Relaxed structures: Au6In2Sn

In Au6In2Sn, every Sn atom was replaced by Ag or Bi. Each began in the structure of Au6In2Sn, and the atoms and the lattice relaxed within its symmetry.

Au6In2Sn (C2/m), relaxed in r2SCAN (our DFT code):
{"group": "C2/m", "cell": {"a": 4.906, "b": 17.027, "c": 4.89, "beta": 118.01}, "sites": [["Au", "4i", 0.1653, 0.5, 0.8342], ["Au", "8j", 0.1667, 0.1652, 0.3323], ["In", "4g", 0, 0.3302, 0], ["Sn", "2c", 0, 0, 0.5]]}

Au6In2Sn (C2/m), relaxed in BEEF-vdW (VASP):
{"group": "C2/m", "cell": {"a": 5.075, "b": 16.909, "c": 5.07, "beta": 118.64}, "sites": [["Au", "4i", 0.1655, 0.5, 0.8342], ["Au", "8j", 0.1664, 0.1666, 0.3327], ["In", "4g", 0, 0.3326, 0], ["Sn", "2c", 0, 0, 0.5]]}

Au6In2Sn (C2/m), relaxed in r2SCAN+SOC (our DFT code):
{"group": "C2/m", "cell": {"a": 4.895, "b": 17.36, "c": 4.864, "beta": 119.5}, "sites": [["Au", "4i", 0.1656, 0.5, 0.8341], ["Au", "8j", 0.1665, 0.1609, 0.3328], ["In", "4g", 0, 0.3225, 0], ["Sn", "2c", 0, 0, 0.5]]}

Au6In2Sn (C2/m), relaxed in HSE06 (our DFT code):
{"group": "C2/m", "cell": {"a": 4.923, "b": 16.636, "c": 4.966, "beta": 118.56}, "sites": [["Au", "4i", 0.1654, 0.5, 0.8329], ["Au", "8j", 0.166, 0.1669, 0.3319], ["In", "4g", 0, 0.3327, 0], ["Sn", "2c", 0, 0, 0.5]]}

Au6In2Sn (C2/m), relaxed in WC (SIESTA) (doubtful: it relaxed to a cell whose proportions differ from the given one's by over 8%):
{"group": "C2/m", "cell": {"a": 5.018, "b": 15.767, "c": 5.053, "beta": 119.25}, "sites": [["Au", "4i", 0.1664, 0.5, 0.8323], ["Au", "8j", 0.1673, 0.1677, 0.3327], ["In", "4g", 0, 0.3341, 0], ["Sn", "2c", 0, 0, 0.5]]}

Au6In2Ag (C2/m), unstable to distortion according to a learned potential, relaxed in BEEF-vdW (VASP):
{"group": "C2/m", "cell": {"a": 5.307, "b": 15.205, "c": 5.068, "beta": 119.17}, "sites": [["Ag", "2d", 0, 0.5, 0.5], ["Au", "4i", 0.16, 0, 0.8302], ["Au", "8j", 0.1665, 0.1666, 0.3321], ["In", "4g", 0, 0.3399, 0]]}

Au6In2Ag (C2/m), unstable to distortion according to a learned potential, relaxed in HSE06 (our DFT code):
{"group": "C2/m", "cell": {"a": 5.08, "b": 14.96, "c": 4.999, "beta": 118.43}, "sites": [["Ag", "2d", 0, 0.5, 0.5], ["Au", "4i", 0.1576, 0, 0.8276], ["Au", "8j", 0.1644, 0.1683, 0.3304], ["In", "4g", 0, 0.3414, 0]]}

Au6In2Ag (C2/m), unstable to distortion according to a learned potential, relaxed in WC (SIESTA):
{"group": "C2/m", "cell": {"a": 5.131, "b": 14.809, "c": 4.939, "beta": 118.03}, "sites": [["Ag", "2d", 0, 0.5, 0.5], ["Au", "4i", 0.1566, 0, 0.8275], ["Au", "8j", 0.1669, 0.1668, 0.3328], ["In", "4g", 0, 0.3403, 0]]}

Au6In2Bi (C2/m), unstable to distortion according to a learned potential, relaxed in PBEsol (our DFT code):
{"group": "C2/m", "cell": {"a": 5.014, "b": 15.638, "c": 5.044, "beta": 117.18}, "sites": [["Au", "4i", 0.1651, 0.5, 0.8338], ["Au", "8j", 0.1689, 0.1718, 0.3279], ["Bi", "2c", 0, 0, 0.5], ["In", "4g", 0, 0.3359, 0]]}

Au6In2Bi (C2/m), unstable to distortion according to a learned potential, relaxed in BEEF-vdW (VASP):
{"group": "C2/m", "cell": {"a": 5.18, "b": 16.397, "c": 5.16, "beta": 116.75}, "sites": [["Au", "4i", 0.1617, 0.5, 0.8337], ["Au", "8j", 0.1683, 0.1706, 0.3311], ["Bi", "2c", 0, 0, 0.5], ["In", "4g", 0, 0.3348, 0]]}

Au6In2Bi (C2/m), unstable to distortion according to a learned potential, relaxed in r2SCAN+SOC (our DFT code):
{"group": "C2/m", "cell": {"a": 4.987, "b": 16.568, "c": 4.954, "beta": 117.09}, "sites": [["Au", "4i", 0.1623, 0.5, 0.8336], ["Au", "8j", 0.1678, 0.1708, 0.3294], ["Bi", "2c", 0, 0, 0.5], ["In", "4g", 0, 0.334, 0]]}

Au6In2Bi (C2/m), unstable to distortion according to a learned potential, relaxed in HSE06 (our DFT code):
{"group": "C2/m", "cell": {"a": 5.008, "b": 16.112, "c": 5.057, "beta": 116.83}, "sites": [["Au", "4i", 0.1646, 0.5, 0.8346], ["Au", "8j", 0.1676, 0.1715, 0.3287], ["Bi", "2c", 0, 0, 0.5], ["In", "4g", 0, 0.3355, 0]]}

Au6In2Bi (C2/m), unstable to distortion according to a learned potential, relaxed in WC (SIESTA) (doubtful: it relaxed to a cell whose proportions differ from the given one's by over 8%):
{"group": "C2/m", "cell": {"a": 5.073, "b": 15.484, "c": 5.194, "beta": 118.49}, "sites": [["Au", "4i", 0.1696, 0.5, 0.8342], ["Au", "8j", 0.1696, 0.172, 0.3281], ["Bi", "2c", 0, 0, 0.5], ["In", "4g", 0, 0.3372, 0]]}
